Crystal record: Ca2CdSnCl8 (P4mm)

This crystal was built from Ba2PbSnF8 (P4mm; itself made from BaSnF4 by substitution) by replacing Ba by Ca, then replacing Pb by Cd, then replacing F by Cl.

How was it computed?
GPAW relaxed the cell in PBE+D3(BJ), with GPAW's PBE PAW data sets, plane waves to 600 eV, Gaussian smearing of 0.1 eV, D3(BJ) dispersion. That geometry also served for the hybrid HSE06@PBE (GPAW). A copy was also relaxed with the machine-learned potential PET-MAD-S 1.6+D3(BJ).

Computing times, on virtual CPUs of a shared server
Method | k-points | One run
PBE+D3(BJ) (GPAW) | 5×5×2 | 4.6 min on 2 CPUs
r2SCAN+rVV10 (VASP) | 5×5×2 | not given
HSE06@PBE (GPAW) | 3×3×1 | 69 s on 4 CPUs
PET-MAD-S 1.6+D3(BJ) | n/a | under 1 s on 1 CPU
One run is the wall time to compute the 12-atom cell from scratch, at fixed geometry with those k-points, plus any analysis of its bands, orbitals and charges, which differs between methods.

An atom moved by 1.1 Å as the cell relaxed, so its bonds may not be those that it was built with. A machine-learned potential finds that this structure, once disturbed, distorts and gains at least 178 meV per atom.

Where are the atoms?
Tetragonal, P4mm (No. 99), with a = 4.969 Å, c = 13.236 Å
Cl 2c (0, 1/2, 0.8145), 2c (0, 1/2, 0.0766), 2c (0, 1/2, 0.5226), 1a (0, 0, 0.3257), 1b (1/2, 1/2, 0.6704)
Sn 1b (1/2, 1/2, 0.9103)
Ca 1a (0, 0, 0.6692), 1b (1/2, 1/2, 0.4550)
Cd 1a (0, 0, 0.1421)

What does the calculation predict?
Method | Band gap (eV) | Formation energy (eV/atom) | Volume per atom (Å³) | Harmonic-mean electron mass (m_e)
PBE+D3(BJ) | 1.92 | −1.672 | 27.23 | 0.453
HSE06@PBE | 2.99 | n/a | n/a | n/a
PET-MAD-S 1.6+D3(BJ) | n/a | −1.844 | 27.15 | n/a

In PBE+D3(BJ) the gap is indirect; the valence edge is mainly Cl p; the conduction edge is mainly Cd s.

What is known of its stability?
At 0 K, PET-MAD-S 1.6+D3(BJ) finds it unstable, with imaginary vibration at the zone centre (down to 102i cm⁻¹).